Relaxed structures: Sc3Ga2N5

Films of Sc3Ga2N5 were cut with (001) or (010) faces. Each has the bulk's composition, and bare surfaces. Indices refer to the conventional cell of the ordered crystal (Immm). On the cubic axes of the simpler crystal in which Sc and Ga aren't told apart, (001) is of the type {110} and (010) is of the type {100}. The in-plane lattice was held at the bulk's, and all atoms relaxed.

The (001) surface of Sc3Ga2N5 (Immm), 7.7 Å film, relaxed in HSE06:
10
Lattice="4.4419 0 0 0 3.0989 0 0 0 19.1215" pbc="T T F"
N 0 1.549 6.577
Sc 2.221 1.549 6.6
Ga 0 0 7.896
N 2.221 0 7.963
N 0 1.549 9.561
Sc 2.221 1.549 9.561
Ga 0 0 11.225
N 2.221 0 11.159
N 0 1.549 12.544
Sc 2.221 1.549 12.522

The (001) surface of Sc3Ga2N5 (Immm), 7.7 Å film, relaxed in PBEsol:
10
Lattice="4.4403 0 0 0 3.094 0 0 0 19.1215" pbc="T T F"
N 0 1.547 6.575
Sc 2.22 1.547 6.602
Ga 0 0 7.901
N 2.22 0 7.972
N 0 1.547 9.561
Sc 2.22 1.547 9.561
N 2.22 0 11.15
Ga 0 0 11.221
N 0 1.547 12.546
Sc 2.22 1.547 12.52

The (001) surface of Sc3Ga2N5 (Immm), 7.7 Å film, relaxed in r2SCAN:
10
Lattice="4.4575 0 0 0 3.1046 0 0 0 19.1215" pbc="T T F"
N 0 1.552 6.579
Sc 2.229 1.552 6.59
Ga 0 0 7.894
N 2.229 0 7.962
N 0 1.552 9.561
Sc 2.229 1.552 9.561
Ga 0 0 11.228
N 2.229 0 11.16
N 0 1.552 12.542
Sc 2.229 1.552 12.531
